Relaxed structures: TaNb14Sb

One point defect at a time was put into TaNb14Sb: Nb vacancy (site 1 of 5); Nb vacancy (site 5 of 5). The perfect cell has 32 atoms. Its lattice was held, and the atoms relaxed.

TaNb14Sb (P4/mmm), relaxed in r2SCAN:
{"group": "P4/mmm", "cell": {"a": 6.631, "c": 6.641}, "sites": [["Nb", "1b", 0, 0, 0.5], ["Nb", "1d", 0.5, 0.5, 0.5], ["Nb", "2e", 0, 0.5, 0.5], ["Nb", "2f", 0, 0.5, 0], ["Nb", "8r", 0.2455, 0.2455, 0.2553], ["Sb", "1c", 0.5, 0.5, 0], ["Ta", "1a", 0, 0, 0]]}

TaNb14Sb (P4/mmm), relaxed in PBEsol:
{"group": "P4/mmm", "cell": {"a": 6.568, "c": 6.581}, "sites": [["Nb", "1b", 0, 0, 0.5], ["Nb", "1d", 0.5, 0.5, 0.5], ["Nb", "2e", 0, 0.5, 0.5], ["Nb", "2f", 0, 0.5, 0], ["Nb", "8r", 0.2457, 0.2457, 0.2552], ["Sb", "1c", 0.5, 0.5, 0], ["Ta", "1a", 0, 0, 0]]}

A neutral Nb vacancy (site 1 of 5) in TaNb14Sb (P4/mmm), 32-atom cell, relaxed in r2SCAN:
{"group": "I4/mmm", "cell": {"a": 9.378, "c": 13.283}, "sites": [["Nb", "2a", 0, 0, 0], ["Nb", "4c", 0, 0.5, 0], ["Nb", "8f", 0.25, 0.25, 0.25], ["Nb", "8h", 0.2451, 0.2451, 0], ["Nb", "16n", 0, 0.2367, 0.381], ["Nb", "16n", 0, 0.2489, 0.1231], ["Sb", "4d", 0, 0.5, 0.25], ["Ta", "4e", 0, 0, 0.243]]}

A neutral Nb vacancy (site 1 of 5) in TaNb14Sb (P4/mmm), 32-atom cell, relaxed in PBEsol:
{"group": "I4/mmm", "cell": {"a": 9.289, "c": 13.162}, "sites": [["Nb", "2a", 0, 0, 0], ["Nb", "4c", 0, 0.5, 0], ["Nb", "8f", 0.25, 0.25, 0.25], ["Nb", "8h", 0.2459, 0.2459, 0], ["Nb", "16n", 0, 0.2374, 0.3809], ["Nb", "16n", 0, 0.2488, 0.1232], ["Sb", "4d", 0, 0.5, 0.25], ["Ta", "4e", 0, 0, 0.244]]}

A neutral Nb vacancy (site 5 of 5) in TaNb14Sb (P4/mmm), 32-atom cell, relaxed in r2SCAN (doubtful: the result may have an error that comes from the set-up or the analysis):
31
Lattice="6.6315 6.6315 0 6.6315 -6.6315 0 -6.6315 0 -6.6415" pbc="T T T"
Ta 0.04 -6.592 -6.598
Nb 0.037 -3.361 -6.6
Sb 3.233 -3.398 -6.559
Nb -3.361 0.037 -6.6
Nb -1.622 -1.622 -4.95
Nb 4.937 1.634 -4.951
Nb 1.634 4.937 -4.951
Nb 1.627 -1.572 -4.946
Nb 4.991 -1.641 -4.947
Nb -1.572 1.627 -4.946
Nb 1.627 1.627 -4.947
Nb 3.268 -6.59 -3.363
Nb 0.042 -3.363 -3.363
Nb 3.272 -3.36 -3.363
Nb 6.725 0.093 -3.416
Nb 6.608 -3.279 -3.296
Nb -0.021 -0.021 -3.299
Nb 3.353 -0.024 -3.296
Nb 3.337 3.337 -3.314
Nb 1.627 1.627 -1.756
Nb 5.009 -5.002 -1.702
Nb 1.629 -1.622 -1.702
Nb 5.009 -1.623 -1.707
Nb 8.266 -1.644 -1.679
Nb 4.988 1.635 -1.679
Nb 4.991 4.991 -1.666
Nb 8.264 1.633 -1.63
Sb 3.338 -3.294 -0.022
Ta 6.605 -0.026 -0.035
Nb 9.965 -0.004 -0.017
Nb 6.628 3.334 -0.017

A neutral Nb vacancy (site 5 of 5) in TaNb14Sb (P4/mmm), 32-atom cell, relaxed in PBEsol (doubtful: the result may have an error that comes from the set-up or the analysis):
31
Lattice="6.568 6.568 0 6.568 -6.568 0 -6.568 0 -6.5809" pbc="T T T"
Ta 0.039 -6.529 -6.536
Sb 3.177 -3.391 -6.472
Nb 0.032 -3.323 -6.546
Nb -3.323 0.032 -6.546
Nb -1.604 -1.604 -4.898
Nb 1.612 -1.557 -4.899
Nb 4.937 -1.631 -4.908
Nb -1.557 1.612 -4.899
Nb 1.619 1.619 -4.91
Nb 4.906 1.621 -4.905
Nb 1.621 4.906 -4.905
Nb 6.651 0.083 -3.375
Nb 3.237 -6.531 -3.329
Nb 0.037 -3.331 -3.329
Nb 3.248 -3.32 -3.328
Nb 6.55 -3.245 -3.272
Nb -0.019 -0.019 -3.272
Nb 3.323 -0.018 -3.272
Nb 3.303 3.303 -3.289
Nb 4.964 -4.96 -1.689
Nb 1.608 -1.604 -1.689
Nb 4.961 -1.607 -1.69
Nb 8.192 -1.635 -1.659
Nb 1.612 1.612 -1.739
Nb 4.933 1.624 -1.659
Nb 8.186 1.618 -1.637
Nb 4.934 4.934 -1.644
Sb 3.307 -3.26 -0.026
Ta 6.549 -0.019 -0.038
Nb 9.869 0.002 -0.017
Nb 6.57 3.301 -0.017
